Relaxed structures: Ti2NiB2

In Ti2NiB2, one Ni atom in 8 was replaced by Al, Fe or Co. All runs used one cell of 40 atoms, in which the atoms and the lattice relaxed.

Ti2NiB2 (P4/mbm), relaxed in PBEsol:
{"group": "P4/mbm", "cell": {"a": 5.487, "c": 3.38}, "sites": [["B", "4h", 0.1176, 0.6176, 0.5], ["Ni", "2b", 0, 0, 0.5], ["Ti", "4g", 0.1754, 0.3246, 0]]}

Ti2NiB2 (P4/mbm), relaxed in HSE06:
{"group": "P4/mbm", "cell": {"a": 5.468, "c": 3.424}, "sites": [["B", "4h", 0.1193, 0.6193, 0.5], ["Ni", "2b", 0, 0, 0.5], ["Ti", "4g", 0.1755, 0.3245, 0]]}

Ti2NiB2 (P4/mbm), relaxed in HISS:
{"group": "P4/mbm", "cell": {"a": 5.441, "c": 3.417}, "sites": [["B", "4h", 0.1198, 0.6198, 0.5], ["Ni", "2b", 0, 0, 0.5], ["Ti", "4g", 0.1753, 0.3247, 0]]}

Al substituting for Ni in Ti2NiB2 (P4/mbm), 1 in 8, relaxed in r2SCAN:
{"group": "I4/m", "cell": {"a": 7.838, "c": 13.608}, "sites": [["Al", "2a", 0, 0, 0], ["B", "8h", 0.1347, 0.7538, 0.5], ["B", "8h", 0.1357, 0.7398, 0], ["B", "16i", 0.1333, 0.7497, 0.2499], ["Ni", "2b", 0, 0, 0.5], ["Ni", "4c", 0, 0.5, 0], ["Ni", "4d", 0, 0.5, 0.25], ["Ni", "4e", 0, 0, 0.2461], ["Ti", "16i", 0.0732, 0.248, 0.3746], ["Ti", "16i", 0.0753, 0.253, 0.1254]]}

Al substituting for Ni in Ti2NiB2 (P4/mbm), 1 in 8, relaxed in PBEsol:
{"group": "I4/m", "cell": {"a": 7.814, "c": 13.468}, "sites": [["Al", "2a", 0, 0, 0], ["B", "8h", 0.1344, 0.7537, 0.5], ["B", "8h", 0.1359, 0.7397, 0], ["B", "16i", 0.1334, 0.7497, 0.2499], ["Ni", "2b", 0, 0, 0.5], ["Ni", "4c", 0, 0.5, 0], ["Ni", "4d", 0, 0.5, 0.25], ["Ni", "4e", 0, 0, 0.2462], ["Ti", "16i", 0.0733, 0.2481, 0.3745], ["Ti", "16i", 0.0755, 0.253, 0.1254]]}

Al substituting for Ni in Ti2NiB2 (P4/mbm), 1 in 8, relaxed in HSE06:
{"group": "I4/m", "cell": {"a": 7.791, "c": 13.632}, "sites": [["Al", "2a", 0, 0, 0], ["B", "8h", 0.1336, 0.7538, 0.5], ["B", "8h", 0.1344, 0.7387, 0], ["B", "16i", 0.1317, 0.7494, 0.25], ["Ni", "2b", 0, 0, 0.5], ["Ni", "4c", 0, 0.5, 0], ["Ni", "4d", 0, 0.5, 0.25], ["Ni", "4e", 0, 0, 0.2466], ["Ti", "16i", 0.0736, 0.2486, 0.3747], ["Ti", "16i", 0.0755, 0.2525, 0.1252]]}

Al substituting for Ni in Ti2NiB2 (P4/mbm), 1 in 8, relaxed in HISS:
{"group": "I4/m", "cell": {"a": 7.752, "c": 13.609}, "sites": [["Al", "2a", 0, 0, 0], ["B", "8h", 0.1332, 0.7539, 0.5], ["B", "8h", 0.1339, 0.7383, 0], ["B", "16i", 0.1312, 0.7493, 0.2499], ["Ni", "2b", 0, 0, 0.5], ["Ni", "4c", 0, 0.5, 0], ["Ni", "4d", 0, 0.5, 0.25], ["Ni", "4e", 0, 0, 0.2463], ["Ti", "16i", 0.0738, 0.2487, 0.3748], ["Ti", "16i", 0.0757, 0.2525, 0.1253]]}

Fe substituting for Ni in Ti2NiB2 (P4/mbm), 1 in 8, relaxed in r2SCAN:
{"group": "I4/m", "cell": {"a": 7.828, "c": 13.493}, "sites": [["B", "8h", 0.1334, 0.7528, 0.5], ["B", "8h", 0.1345, 0.7481, 0], ["B", "16i", 0.1335, 0.7496, 0.25], ["Fe", "2a", 0, 0, 0], ["Ni", "2b", 0, 0, 0.5], ["Ni", "4c", 0, 0.5, 0], ["Ni", "4d", 0, 0.5, 0.25], ["Ni", "4e", 0, 0, 0.249], ["Ti", "16i", 0.0737, 0.2499, 0.3743], ["Ti", "16i", 0.0738, 0.2486, 0.1226]]}

Fe substituting for Ni in Ti2NiB2 (P4/mbm), 1 in 8, relaxed in PBEsol:
{"group": "I4/m", "cell": {"a": 7.797, "c": 13.373}, "sites": [["B", "8h", 0.1331, 0.7525, 0.5], ["B", "8h", 0.1342, 0.7489, 0], ["B", "16i", 0.1335, 0.7496, 0.2499], ["Fe", "2a", 0, 0, 0], ["Ni", "2b", 0, 0, 0.5], ["Ni", "4c", 0, 0.5, 0], ["Ni", "4d", 0, 0.5, 0.25], ["Ni", "4e", 0, 0, 0.249], ["Ti", "16i", 0.0739, 0.2499, 0.3743], ["Ti", "16i", 0.074, 0.2487, 0.1228]]}

Fe substituting for Ni in Ti2NiB2 (P4/mbm), 1 in 8, relaxed in HSE06:
{"group": "I4/m", "cell": {"a": 7.784, "c": 13.509}, "sites": [["B", "8h", 0.1323, 0.7536, 0.5], ["B", "8h", 0.1335, 0.7458, 0], ["B", "16i", 0.132, 0.7493, 0.2504], ["Fe", "2a", 0, 0, 0], ["Ni", "2b", 0, 0, 0.5], ["Ni", "4c", 0, 0.5, 0], ["Ni", "4d", 0, 0.5, 0.25], ["Ni", "4e", 0, 0, 0.2502], ["Ti", "16i", 0.0739, 0.2503, 0.3742], ["Ti", "16i", 0.0742, 0.2476, 0.122]]}

Fe substituting for Ni in Ti2NiB2 (P4/mbm), 1 in 8, relaxed in HISS:
{"group": "I4/m", "cell": {"a": 7.752, "c": 13.48}, "sites": [["B", "8h", 0.1319, 0.7538, 0.5], ["B", "8h", 0.1335, 0.7446, 0], ["B", "16i", 0.1315, 0.7491, 0.2505], ["Fe", "2a", 0, 0, 0], ["Ni", "2b", 0, 0, 0.5], ["Ni", "4c", 0, 0.5, 0], ["Ni", "4d", 0, 0.5, 0.25], ["Ni", "4e", 0, 0, 0.2498], ["Ti", "16i", 0.074, 0.2502, 0.3741], ["Ti", "16i", 0.0744, 0.2476, 0.122]]}

Co substituting for Ni in Ti2NiB2 (P4/mbm), 1 in 8, relaxed in r2SCAN:
{"group": "I4/m", "cell": {"a": 7.796, "c": 13.596}, "sites": [["B", "8h", 0.1327, 0.7504, 0], ["B", "8h", 0.133, 0.7506, 0.5], ["B", "16i", 0.1328, 0.7499, 0.2501], ["Co", "2a", 0, 0, 0], ["Ni", "2b", 0, 0, 0.5], ["Ni", "4c", 0, 0.5, 0], ["Ni", "4d", 0, 0.5, 0.25], ["Ni", "4e", 0, 0, 0.2513], ["Ti", "16i", 0.0739, 0.2486, 0.1239], ["Ti", "16i", 0.0741, 0.2505, 0.3748]]}

Co substituting for Ni in Ti2NiB2 (P4/mbm), 1 in 8, relaxed in PBEsol:
{"group": "I4/m", "cell": {"a": 7.77, "c": 13.462}, "sites": [["B", "8h", 0.1326, 0.7507, 0], ["B", "8h", 0.1329, 0.7505, 0.5], ["B", "16i", 0.1328, 0.7498, 0.25], ["Co", "2a", 0, 0, 0], ["Ni", "2b", 0, 0, 0.5], ["Ni", "4c", 0, 0.5, 0], ["Ni", "4d", 0, 0.5, 0.25], ["Ni", "4e", 0, 0, 0.251], ["Ti", "16i", 0.0741, 0.2488, 0.1241], ["Ti", "16i", 0.0743, 0.2504, 0.3748]]}

Co substituting for Ni in Ti2NiB2 (P4/mbm), 1 in 8, relaxed in HSE06:
{"group": "I4/m", "cell": {"a": 7.749, "c": 13.623}, "sites": [["B", "8h", 0.1313, 0.749, 0], ["B", "8h", 0.1316, 0.7512, 0.5], ["B", "16i", 0.131, 0.7497, 0.2504], ["Co", "2a", 0, 0, 0], ["Ni", "2b", 0, 0, 0.5], ["Ni", "4c", 0, 0.5, 0], ["Ni", "4d", 0, 0.5, 0.25], ["Ni", "4e", 0, 0, 0.2522], ["Ti", "16i", 0.0742, 0.248, 0.1235], ["Ti", "16i", 0.0744, 0.2507, 0.3748]]}

Co substituting for Ni in Ti2NiB2 (P4/mbm), 1 in 8, relaxed in HISS:
{"group": "I4/m", "cell": {"a": 7.714, "c": 13.59}, "sites": [["B", "8h", 0.1309, 0.7483, 0], ["B", "8h", 0.1312, 0.7513, 0.5], ["B", "16i", 0.1305, 0.7497, 0.2504], ["Co", "2a", 0, 0, 0], ["Ni", "2b", 0, 0, 0.5], ["Ni", "4c", 0, 0.5, 0], ["Ni", "4d", 0, 0.5, 0.25], ["Ni", "4e", 0, 0, 0.2524], ["Ti", "16i", 0.0743, 0.2477, 0.1234], ["Ti", "16i", 0.0746, 0.2507, 0.3749]]}
